Computed properties of WMoSeTe3 (Pmn21)

The starting structure is that of WTe2 (P6_3/mmc), with 1/4 of the Te replaced by Se and 1/2 of the W replaced by Mo in one ordered arrangement.

Method
The geometry is from r2SCAN+rVV10 (our DFT code, 500 eV cutoff) under symmetry constraints. Single-point runs followed with the hybrid HSE06 (VASP) and MVS (VASP). Values from rVV10 (our DFT code) follow a separate relaxation.

Computing times, on virtual CPUs of a shared AMD EPYC server
Method | k-points | One run
r2SCAN+rVV10 (our DFT code) | 8×4×2 | 53 s on 2 CPUs
r2SCAN+rVV10 (VASP) | 8×4×2 | not given
rVV10 (our DFT code) | 8×4×2 | 76 s on 1 CPU
SCAN (VASP) | 8×4×2 | not given
MVS (VASP) | 8×4×2 | not given
HSE06 (VASP) | 5×3×1 | not given
HSEsol (VASP) | 5×3×1 | not given
One run is the wall time to compute the 12-atom cell from scratch, at fixed geometry with those k-points, plus any analysis of its bands, orbitals and charges, which differs between methods. Semilocal runs correct the energies, forces and stresses of HSE06 (VASP) and HSEsol (VASP) for a coarse k-mesh, and a single run's time leaves them out.

Spin-orbit coupling is left out of the properties listed below, though the crystal holds Te and W. MVS is the meta-GGA “made very simple”, a forerunner of SCAN. The HSE06 k-mesh is coarse, which can put its gap about 0.05 eV off.

Structure
The crystal is orthorhombic, Pmn21 (No. 31), with a = 3.477 Å, b = 6.026 Å, c = 14.016 Å. Its sites are Se 2a (0, 0.080, 0.8670); Mo 2a (0, 0.408, 0.7525); Te 2a (0, 0.079, 0.6203), 2a (0, 0.420, 0.3817), 2a (0, 0.418, 0.1249); W 2a (0, 0.080, 0.2535).

Properties
Property | Method and value
Band gap (eV) | r2SCAN+rVV10 gives 0.88, HSE06 gives 1.21, rVV10 gives 0.70, MVS gives 0.89
Formation energy (eV/atom) | r2SCAN+rVV10 gives −0.306, rVV10 gives −0.179
Volume per atom (Å³) | r2SCAN+rVV10 gives 24.47, rVV10 gives 25.33
Bulk modulus (GPa) | rVV10 gives 42
Harmonic-mean electron mass (m_e) | r2SCAN+rVV10 gives 0.577, HSE06 gives 0.543, rVV10 gives 0.586, MVS gives 0.663
Harmonic-mean hole mass (m_e) | r2SCAN+rVV10 gives 1.46, HSE06 gives 1.30, rVV10 gives 1.57, MVS gives 1.24

In r2SCAN+rVV10 the gap is indirect; the valence edge is mainly Mo d and W d; the conduction edge is mainly Mo d and W d.

Stability
At 0 K, rVV10 finds no imaginary vibration at the zone centre.